Relaxed structures: Ru3CoCu6Al2

A uniaxial stress strained Ru3CoCu6Al2 along [010]. Positive strain is tensile. Indices refer to the conventional cell of the ordered crystal (Cm). The atoms and the rest of the lattice relaxed, so that the only stress is the imposed one.

Ru3CoCu6Al2 (Cm), +1.5% uniaxial strain along [010], spin-polarized, relaxed in PBEsol:
{"group": "Cm", "cell": {"a": 13.394, "b": 4.027, "c": 6.108, "beta": 116.77}, "sites": [["Al", "2a", 0.1698, 0.5, 0.6625], ["Al", "2a", 0.4976, 0.5, 0.0024], ["Co", "2a", 0.3309, 0, 0.3301], ["Cu", "2a", 0.0006, 0.5, 0.7395], ["Cu", "2a", 0.0066, 0, 0.4931], ["Cu", "2a", 0.1554, 0.5, 0.173], ["Cu", "2a", 0.1718, 0, 0.4214], ["Cu", "2a", 0.3394, 0, 0.8345], ["Cu", "2a", 0.4934, 0, 0.2542], ["Ru", "2a", 0.1679, 0, 0.9228], ["Ru", "2a", 0.3283, 0.5, 0.0896], ["Ru", "2a", 0.3382, 0.5, 0.5767]]}

Ru3CoCu6Al2 (Cm), +3% uniaxial strain along [010], spin-polarized, relaxed in PBEsol:
{"group": "Cm", "cell": {"a": 13.435, "b": 4.086, "c": 5.978, "beta": 116.09}, "sites": [["Al", "2a", 0.1693, 0.5, 0.6612], ["Al", "2a", 0.4979, 0.5, 0.0038], ["Co", "2a", 0.3312, 0, 0.3312], ["Cu", "2a", 0.001, 0.5, 0.74], ["Cu", "2a", 0.0065, 0, 0.4912], ["Cu", "2a", 0.1552, 0.5, 0.174], ["Cu", "2a", 0.1725, 0, 0.4224], ["Cu", "2a", 0.3394, 0, 0.8338], ["Cu", "2a", 0.4927, 0, 0.2537], ["Ru", "2a", 0.1682, 0, 0.9231], ["Ru", "2a", 0.3275, 0.5, 0.0883], ["Ru", "2a", 0.3386, 0.5, 0.5774]]}

Ru3CoCu6Al2 (Cm), +3% uniaxial strain along [010], spin-polarized, relaxed in r2SCAN (doubtful):
{"group": "Cm", "cell": {"a": 13.493, "b": 4.153, "c": 5.944, "beta": 115.75}, "sites": [["Al", "2a", 0.1701, 0.5, 0.6634], ["Al", "2a", 0.4975, 0.5, 0.0034], ["Co", "2a", 0.3319, 0, 0.3334], ["Cu", "2a", 0.0011, 0.5, 0.7411], ["Cu", "2a", 0.0063, 0, 0.4899], ["Cu", "2a", 0.1556, 0.5, 0.1734], ["Cu", "2a", 0.172, 0, 0.4213], ["Cu", "2a", 0.3389, 0, 0.8338], ["Cu", "2a", 0.4936, 0, 0.254], ["Ru", "2a", 0.1661, 0, 0.9202], ["Ru", "2a", 0.3283, 0.5, 0.0874], ["Ru", "2a", 0.3385, 0.5, 0.5787]]}

Ru3CoCu6Al2 (Cm), +4.5% uniaxial strain along [010], spin-polarized, relaxed in PBEsol:
{"group": "Cm", "cell": {"a": 13.48, "b": 4.146, "c": 5.857, "beta": 115.43}, "sites": [["Al", "2a", 0.1686, 0.5, 0.6599], ["Al", "2a", 0.4984, 0.5, 0.0046], ["Co", "2a", 0.3315, 0, 0.333], ["Cu", "2a", 0.0013, 0.5, 0.7409], ["Cu", "2a", 0.0062, 0, 0.4898], ["Cu", "2a", 0.1552, 0.5, 0.1747], ["Cu", "2a", 0.1727, 0, 0.423], ["Cu", "2a", 0.3395, 0, 0.8326], ["Cu", "2a", 0.4921, 0, 0.253], ["Ru", "2a", 0.1688, 0, 0.9237], ["Ru", "2a", 0.3269, 0.5, 0.0868], ["Ru", "2a", 0.3388, 0.5, 0.578]]}

Ru3CoCu6Al2 (Cm), +4.5% uniaxial strain along [010], other dimensions held, spin-polarized, relaxed in PBEsol:
{"group": "Cm", "cell": {"a": 13.354, "b": 4.146, "c": 6.249, "beta": 117.52}, "sites": [["Al", "2a", 0.1716, 0.5, 0.6664], ["Al", "2a", 0.4967, 0.5, 0.0021], ["Co", "2a", 0.3288, 0, 0.3259], ["Cu", "2a", 0.008, 0, 0.4943], ["Cu", "2a", 0.1551, 0.5, 0.1711], ["Cu", "2a", 0.1722, 0, 0.421], ["Cu", "2a", 0.3394, 0, 0.8347], ["Cu", "2a", 0.4935, 0, 0.257], ["Cu", "2a", 0.5, 0, 0.7367], ["Ru", "2a", 0.1673, 0, 0.924], ["Ru", "2a", 0.3288, 0.5, 0.0911], ["Ru", "2a", 0.3387, 0.5, 0.5755]]}

Ru3CoCu6Al2 (Cm), +4.5% uniaxial strain along [010], other dimensions held, spin-polarized, relaxed in r2SCAN (doubtful):
{"group": "Cm", "cell": {"a": 13.432, "b": 4.214, "c": 6.168, "beta": 116.92}, "sites": [["Al", "2a", 0.1716, 0.5, 0.6672], ["Al", "2a", 0.4964, 0.5, 0.0018], ["Co", "2a", 0.3314, 0, 0.3321], ["Cu", "2a", 0.0007, 0.5, 0.7394], ["Cu", "2a", 0.0071, 0, 0.4919], ["Cu", "2a", 0.1554, 0.5, 0.1706], ["Cu", "2a", 0.1717, 0, 0.4197], ["Cu", "2a", 0.3389, 0, 0.8342], ["Cu", "2a", 0.4943, 0, 0.2563], ["Ru", "2a", 0.1653, 0, 0.9205], ["Ru", "2a", 0.329, 0.5, 0.0889], ["Ru", "2a", 0.3381, 0.5, 0.5773]]}
